Crystal record: V6TeSe3 (Amm2)

This crystal was derived from V3Te2 (I4/mmm) by replacing 75% of the Te by Se in an ordered pattern.

The geometry is from r2SCAN+D3(BJ) (VASP, 500 eV cutoff) under symmetry constraints. Values from rev-vdW-DF2 (VASP) follow a separate relaxation.

Computing times, on virtual CPUs of a shared Intel Xeon server
Method | k-points | One run
r2SCAN+D3(BJ) (VASP) | 7×7×7 | 3.6 min on 6 CPUs
rev-vdW-DF2 (VASP) | 7×7×7 | 3.2 min on 6 CPUs
One run is the wall time to compute the 10-atom cell from scratch, at fixed geometry with those k-points, plus any analysis of its bands, orbitals and charges, which differs between methods.

The density of states is a broadened average over interpolated bands, and can be 20% or more from the value at the Fermi level itself.

The crystal is orthorhombic (Amm2). Its primitive cell in JSON:
{"lattice_angstrom": [[-3.1789, 3.1789, 0.0], [-3.1789, -3.1789, 0.0], [1.5895, 1.5895, 8.3907]], "species": ["V", "V", "V", "V", "V", "V", "Se", "Se", "Se", "Te"], "fractional": [[0.0, 0.9994, 0.9987], [0.5, 0.5024, 0.0047], [0.0, 0.4193, 0.8387], [0.5, 0.9193, 0.8386], [0.5, 0.0853, 0.1706], [0.0, 0.585, 0.1699], [0.0, 0.1541, 0.3081], [0.5, 0.6554, 0.3107], [0.5, 0.3514, 0.7028], [0.0, 0.8285, 0.6571]]}

Its r2SCAN+D3(BJ) energy of mixing from V3Te2 and V3Se2 in the I4/mmm structure is +7 meV/atom.

Property | Method and value
Formation energy (eV/atom) | r2SCAN+D3(BJ) gives −0.508, rev-vdW-DF2 gives −0.451
Volume per atom (Å³) | r2SCAN+D3(BJ) gives 16.96, rev-vdW-DF2 gives 17.21
Density of states within 0.4 eV of E_F (states/eV per atom) | r2SCAN+D3(BJ) gives 0.73, rev-vdW-DF2 gives 0.77

It has no band gap in r2SCAN+D3(BJ), and the states at the Fermi level are mainly V d.